Mg8Te7O (P3m1)

Mg8Te7O was modelled from MgTe (P63mc) by replacing 12.5% of the Te by O in an ordered pattern.

Method
VASP relaxed the cell in r2SCAN, with PBE PAW potentials (O, Mg, Te), a 520 eV cutoff, Gaussian smearing of 0.02 eV. That geometry also served for the hybrid HSE06 (VASP).

Computing times, on virtual CPUs of a shared Intel Xeon server
Method | k-points | One run
r2SCAN (VASP) | 4×3×3 | 3.8 min on 2 CPUs
mBJ (VASP) | 4×3×3 | 5.5 min on 1 CPU
TASK (VASP) | 4×3×3 | 4.3 min on 1 CPU
HSE06 (VASP) | 2×2×2 | 4.3 min on 2 CPUs
DD-RSH-CAM (VASP) | 2×2×2 | 8.7 min on 1 CPU
One run is the wall time to compute the 16-atom cell from scratch, at fixed geometry with those k-points, plus any analysis of its bands, orbitals and charges, which differs between methods. One run of DD-RSH-CAM (VASP) leaves out the run for its permittivity.

Spin-orbit coupling is left out of the properties listed below, though the crystal holds Te. For the thermal conductivity, force constants were fitted to randomly displaced supercells, with k-meshes of their own, for the phonons' Boltzmann equation with three-phonon, four-phonon and isotope scattering. The crystal is perfect, ordered and at its 0 K volume, and conduction and scattering by electrons are left out. With r2SCAN or PBEsol, half of about 90 measured crystals came within a fifth and nine in ten within a factor of 2, not counting the softest and most anharmonic, for which no value is given. Where no program gave Born charges under r2SCAN, PBEsol's were used, which in eleven tests changed a value by up to 4%. A random alloy can conduct several times less than an ordered one, and tens of times less if its masses differ widely. A learned potential lacks long-range dipole forces, and is typically 10 to 25% from DFT.

Properties
Band gap (eV): r2SCAN gives 1.32, HSE06 gives 1.58
Volume per atom (Å³): r2SCAN gives 29.71
Mean lattice thermal conductivity at 300 K (W/(m K)): r2SCAN gives 3.9

In r2SCAN the gap is direct in this ordered cell; the valence edge is mainly Te p; the conduction edge is mainly Mg s and Te s. TASK in the program VASP disagrees on the band gap, giving 2.67 eV. Local-orbital PBEsol in the program GPAW disagrees on the band gap, giving 0.70 eV.

Stability
At 0 K, r2SCAN finds no imaginary vibration at the zone centre. Its r2SCAN energy of mixing from MgTe and MgO in the P63mc structure is +108 meV/atom.

Structure
{"space_group": "P3m1 (No. 156)", "abc_angstrom": [8.833, 8.833, 7.036], "angles": [90, 90, 120], "sites": [["Mg", "1a", 0, 0, 0.0899], ["Mg", "3d", 0.502, 0.004, 0.9871], ["Mg", "3d", 0.2618, 0.1309, 0.476], ["Mg", "1b", 0.3333, 0.6667, 0.4714], ["O", "1a", 0, 0, 0.3807], ["Te", "3d", 0.5075, 0.015, 0.3798], ["Te", "3d", 0.3082, 0.1541, 0.8749], ["Te", "1b", 0.3333, 0.6667, 0.8646]]}